Relaxed structures: Sr2CaAg2

One point defect at a time was put into Sr2CaAg2: Ca vacancy; Ag-on-Ca antisite; Ag interstitial. The perfect cell has 30 atoms. Its lattice was held, and the atoms relaxed.

Sr2CaAg2 (P4/mbm), relaxed in r2SCAN:
{"group": "P4/mbm", "cell": {"a": 8.42, "c": 4.628}, "sites": [["Ag", "4h", 0.1225, 0.3775, 0.5], ["Ca", "2b", 0, 0, 0.5], ["Sr", "4g", 0.1692, 0.6692, 0]]}

Sr2CaAg2 (P4/mbm), relaxed in r2SCAN+D4:
{"group": "P4/mbm", "cell": {"a": 8.393, "c": 4.609}, "sites": [["Ag", "4h", 0.1228, 0.3772, 0.5], ["Ca", "2b", 0, 0, 0.5], ["Sr", "4g", 0.1692, 0.6692, 0]]}

A neutral Ca vacancy in Sr2CaAg2 (P4/mbm), 30-atom cell, relaxed in r2SCAN:
{"group": "P4/m", "cell": {"a": 8.42, "c": 13.884}, "sites": [["Ag", "4j", 0.1349, 0.3986, 0], ["Ag", "8l", 0.122, 0.3772, 0.3295], ["Ca", "1c", 0.5, 0.5, 0], ["Ca", "2g", 0, 0, 0.346], ["Ca", "2h", 0.5, 0.5, 0.3213], ["Sr", "4k", 0.1753, 0.6623, 0.5], ["Sr", "8l", 0.1609, 0.6818, 0.1608]]}

A neutral Ca vacancy in Sr2CaAg2 (P4/mbm), 30-atom cell, relaxed in PBEsol:
{"group": "P4/m", "cell": {"a": 8.268, "c": 13.709}, "sites": [["Ag", "4j", 0.1352, 0.3965, 0], ["Ag", "8l", 0.1228, 0.3766, 0.3296], ["Ca", "1c", 0.5, 0.5, 0], ["Ca", "2g", 0, 0, 0.3453], ["Ca", "2h", 0.5, 0.5, 0.3215], ["Sr", "4k", 0.1747, 0.6623, 0.5], ["Sr", "8l", 0.1605, 0.6812, 0.1608]]}

A neutral Ca vacancy in Sr2CaAg2 (P4/mbm), 30-atom cell, relaxed in r2SCAN+D4:
{"group": "P4/m", "cell": {"a": 8.393, "c": 13.828}, "sites": [["Ag", "4j", 0.135, 0.3979, 0], ["Ag", "8l", 0.1223, 0.3769, 0.3295], ["Ca", "1c", 0.5, 0.5, 0], ["Ca", "2g", 0, 0, 0.3462], ["Ca", "2h", 0.5, 0.5, 0.3209], ["Sr", "4k", 0.1755, 0.6621, 0.5], ["Sr", "8l", 0.1605, 0.6822, 0.1607]]}

A neutral Ag-on-Ca antisite in Sr2CaAg2 (P4/mbm), 30-atom cell, relaxed in r2SCAN:
{"group": "P4/m", "cell": {"a": 8.42, "c": 13.884}, "sites": [["Ag", "1a", 0, 0, 0], ["Ag", "4j", 0.1282, 0.3855, 0], ["Ag", "8l", 0.1217, 0.3778, 0.3292], ["Ca", "1c", 0.5, 0.5, 0], ["Ca", "2g", 0, 0, 0.3441], ["Ca", "2h", 0.5, 0.5, 0.3191], ["Sr", "4k", 0.1751, 0.6637, 0.5], ["Sr", "8l", 0.1583, 0.6854, 0.1583]]}

A neutral Ag-on-Ca antisite in Sr2CaAg2 (P4/mbm), 30-atom cell, relaxed in PBEsol:
{"group": "P4/m", "cell": {"a": 8.268, "c": 13.709}, "sites": [["Ag", "1a", 0, 0, 0], ["Ag", "4j", 0.127, 0.3816, 0], ["Ag", "8l", 0.1227, 0.3772, 0.3294], ["Ca", "1c", 0.5, 0.5, 0], ["Ca", "2g", 0, 0, 0.3428], ["Ca", "2h", 0.5, 0.5, 0.3197], ["Sr", "4k", 0.1743, 0.6636, 0.5], ["Sr", "8l", 0.1582, 0.6841, 0.1585]]}

A neutral Ag-on-Ca antisite in Sr2CaAg2 (P4/mbm), 30-atom cell, relaxed in r2SCAN+D4:
{"group": "P4/m", "cell": {"a": 8.393, "c": 13.828}, "sites": [["Ag", "1a", 0, 0, 0], ["Ag", "4j", 0.1283, 0.3849, 0], ["Ag", "8l", 0.122, 0.3775, 0.3291], ["Ca", "1c", 0.5, 0.5, 0], ["Ca", "2g", 0, 0, 0.3441], ["Ca", "2h", 0.5, 0.5, 0.319], ["Sr", "4k", 0.1751, 0.6636, 0.5], ["Sr", "8l", 0.1583, 0.6853, 0.1584]]}

A neutral Ag interstitial in Sr2CaAg2 (P4/mbm), 30-atom cell, relaxed in r2SCAN:
{"group": "P4/m", "cell": {"a": 8.42, "c": 13.884}, "sites": [["Ag", "1c", 0.5, 0.5, 0], ["Ag", "4k", 0.1246, 0.6222, 0.5], ["Ag", "8l", 0.1228, 0.622, 0.17], ["Ca", "1b", 0, 0, 0.5], ["Ca", "1d", 0.5, 0.5, 0.5], ["Ca", "2g", 0, 0, 0.165], ["Ca", "2h", 0.5, 0.5, 0.1997], ["Sr", "4j", 0.1709, 0.332, 0], ["Sr", "8l", 0.16, 0.3261, 0.3358]]}

A neutral Ag interstitial in Sr2CaAg2 (P4/mbm), 30-atom cell, relaxed in PBEsol:
{"group": "P4/m", "cell": {"a": 8.268, "c": 13.709}, "sites": [["Ag", "1c", 0.5, 0.5, 0], ["Ag", "4k", 0.1258, 0.6226, 0.5], ["Ag", "8l", 0.1245, 0.6223, 0.1699], ["Ca", "1b", 0, 0, 0.5], ["Ca", "1d", 0.5, 0.5, 0.5], ["Ca", "2g", 0, 0, 0.1658], ["Ca", "2h", 0.5, 0.5, 0.2003], ["Sr", "4j", 0.169, 0.3317, 0], ["Sr", "8l", 0.1593, 0.3265, 0.3359]]}

A neutral Ag interstitial in Sr2CaAg2 (P4/mbm), 30-atom cell, relaxed in r2SCAN+D4:
{"group": "P4/m", "cell": {"a": 8.393, "c": 13.828}, "sites": [["Ag", "1c", 0.5, 0.5, 0], ["Ag", "4k", 0.1252, 0.6224, 0.5], ["Ag", "8l", 0.1233, 0.6222, 0.1698], ["Ca", "1b", 0, 0, 0.5], ["Ca", "1d", 0.5, 0.5, 0.5], ["Ca", "2g", 0, 0, 0.1648], ["Ca", "2h", 0.5, 0.5, 0.2001], ["Sr", "4j", 0.1706, 0.3319, 0], ["Sr", "8l", 0.1597, 0.326, 0.3357]]}
